Relaxed structures: TiSi7C8

Biaxial strain was applied to TiSi7C8 in the (0001) plane. Positive strain is tensile. Indices refer to the conventional cell of the ordered crystal (P3m1). The atoms and the rest of the lattice relaxed, so that the only stress is the imposed one.

TiSi7C8 (P3m1), -1.5% biaxial strain in the (0001) plane, relaxed in LDA (GPAW):
{"group": "P3m1", "cell": {"a": 3.037, "c": 20.458}, "sites": [["C", "1a", 0, 0, 0.004], ["C", "1a", 0, 0, 0.2496], ["C", "1a", 0, 0, 0.4951], ["C", "1a", 0, 0, 0.7588], ["C", "1b", "1/3", "2/3", 0.1265], ["C", "1b", "1/3", "2/3", 0.617], ["C", "1c", "2/3", "1/3", 0.3721], ["C", "1c", "2/3", "1/3", 0.8808], ["Si", "1a", 0, 0, 0.0959], ["Si", "1a", 0, 0, 0.3416], ["Si", "1a", 0, 0, 0.5876], ["Si", "1a", 0, 0, 0.85], ["Si", "1b", "1/3", "2/3", 0.2187], ["Si", "1c", "2/3", "1/3", 0.4644], ["Si", "1c", "2/3", "1/3", 0.973], ["Ti", "1b", "1/3", "2/3", 0.7169]]}

TiSi7C8 (P3m1), -3% biaxial strain in the (0001) plane, relaxed in LDA (GPAW):
{"group": "P3m1", "cell": {"a": 2.991, "c": 20.552}, "sites": [["C", "1a", 0, 0, 0.0044], ["C", "1a", 0, 0, 0.2498], ["C", "1a", 0, 0, 0.4951], ["C", "1a", 0, 0, 0.7596], ["C", "1b", "1/3", "2/3", 0.1268], ["C", "1b", "1/3", "2/3", 0.6171], ["C", "1c", "2/3", "1/3", 0.3722], ["C", "1c", "2/3", "1/3", 0.8815], ["Si", "1a", 0, 0, 0.0957], ["Si", "1a", 0, 0, 0.3411], ["Si", "1a", 0, 0, 0.5869], ["Si", "1a", 0, 0, 0.8501], ["Si", "1b", "1/3", "2/3", 0.2184], ["Si", "1c", "2/3", "1/3", 0.4639], ["Si", "1c", "2/3", "1/3", 0.973], ["Ti", "1b", "1/3", "2/3", 0.7164]]}

TiSi7C8 (P3m1), -4.5% biaxial strain in the (0001) plane, relaxed in LDA (GPAW):
{"group": "P3m1", "cell": {"a": 2.945, "c": 20.648}, "sites": [["C", "1a", 0, 0, 0.0049], ["C", "1a", 0, 0, 0.2501], ["C", "1a", 0, 0, 0.4952], ["C", "1a", 0, 0, 0.7603], ["C", "1b", "1/3", "2/3", 0.1272], ["C", "1b", "1/3", "2/3", 0.6172], ["C", "1c", "2/3", "1/3", 0.3724], ["C", "1c", "2/3", "1/3", 0.8821], ["Si", "1a", 0, 0, 0.0955], ["Si", "1a", 0, 0, 0.3407], ["Si", "1a", 0, 0, 0.5862], ["Si", "1a", 0, 0, 0.8501], ["Si", "1b", "1/3", "2/3", 0.2181], ["Si", "1c", "2/3", "1/3", 0.4633], ["Si", "1c", "2/3", "1/3", 0.9729], ["Ti", "1b", "1/3", "2/3", 0.7159]]}

TiSi7C8 (P3m1), -4.5% biaxial strain in the (0001) plane, other dimensions held, relaxed in LDA (GPAW):
{"group": "P3m1", "cell": {"a": 2.945, "c": 20.366}, "sites": [["C", "1a", 0, 0, 0.0046], ["C", "1a", 0, 0, 0.25], ["C", "1a", 0, 0, 0.4953], ["C", "1a", 0, 0, 0.7599], ["C", "1b", "1/3", "2/3", 0.1271], ["C", "1b", "1/3", "2/3", 0.6171], ["C", "1c", "2/3", "1/3", 0.3724], ["C", "1c", "2/3", "1/3", 0.8817], ["Si", "1a", 0, 0, 0.0956], ["Si", "1a", 0, 0, 0.341], ["Si", "1a", 0, 0, 0.5866], ["Si", "1a", 0, 0, 0.85], ["Si", "1b", "1/3", "2/3", 0.2183], ["Si", "1c", "2/3", "1/3", 0.4636], ["Si", "1c", "2/3", "1/3", 0.9729], ["Ti", "1b", "1/3", "2/3", 0.7159]]}
